Mn3Pt2Pd5 (P4/mmm)

This crystal was built from Fe3Pt2Ni5 (P4/mmm; itself made from NiFe by substitution) by replacing Ni by Pd, then replacing Fe by Mn.

How was it computed?
VASP relaxed the cell in PBEsol, with PBE PAW potentials (Mn_pv, Pd, Pt), a 500 eV cutoff, Gaussian smearing of 0.1 eV. That geometry also served for r2SCAN (Quantum ESPRESSO). A copy was also relaxed with the machine-learned potential PET-OMat-S.

Computing times, on virtual CPUs of a shared Intel Xeon server
Method | k-points | One run
PBEsol (VASP) | 12×12×2 | not given
r2SCAN (Quantum ESPRESSO) | 12×12×2 | 40 min on 16 CPUs
PET-OMat-S | n/a | under 1 s on 1 CPU
PBEsol+DMFT (w2dynamics) | 12×12×2 | not given
One run is the wall time to compute the 10-atom cell from scratch, at fixed geometry with those k-points, plus any analysis of its bands, orbitals and charges, which differs between methods. DMFT's k-points and times are for primitive cells, which can have fewer atoms, and one run covers its bands and all the iterations of its loop.

The formation energy's elemental references include antiferromagnetic fcc Mn. The spins were started parallel, and another order may lie lower.

Where are the atoms?
{"space_group": "P4/mmm (No. 123)", "abc_angstrom": [2.791, 2.791, 18.528], "angles": [90, 90, 90], "sites": [["Mn", "1a", 0, 0, 0], ["Mn", "2g", 0, 0, 0.4026], ["Pd", "2h", 0.5, 0.5, 0.095], ["Pd", "2h", 0.5, 0.5, 0.3086], ["Pd", "1d", 0.5, 0.5, 0.5], ["Pt", "2g", 0, 0, 0.2015]]}

What does the calculation predict?
Property | Method and value
Formation energy (eV/atom) | PBEsol gives −0.082, PET-OMat-S gives −0.177
Spin moment per atom (μB) | PBEsol gives 1.33, r2SCAN gives 1.42
Volume per atom (Å³) | PBEsol gives 14.44, PET-OMat-S gives 15.08
Bulk modulus (GPa) | PET-OMat-S gives 91

It has no band gap in PBEsol, and the states at the Fermi level are mainly Pd d, Pt d and Mn d. Dynamical mean-field theory (PBEsol+DMFT in w2dynamics; U = 6 eV and J = 0.76 eV on Mn d; U = 5.1 eV and J = 0.7 eV on Pd d) describes the paramagnet at 600 K. Such results depend on U and J. The paramagnet is a bad metal, in which d electrons of Mn scatter too strongly to form quasiparticles, so it has no mass enhancement. It has unscreened d moments of up to 3.9 μB.

What is known of its stability?
At 0 K, PET-OMat-S finds no imaginary vibration in a supercell of 40 atoms.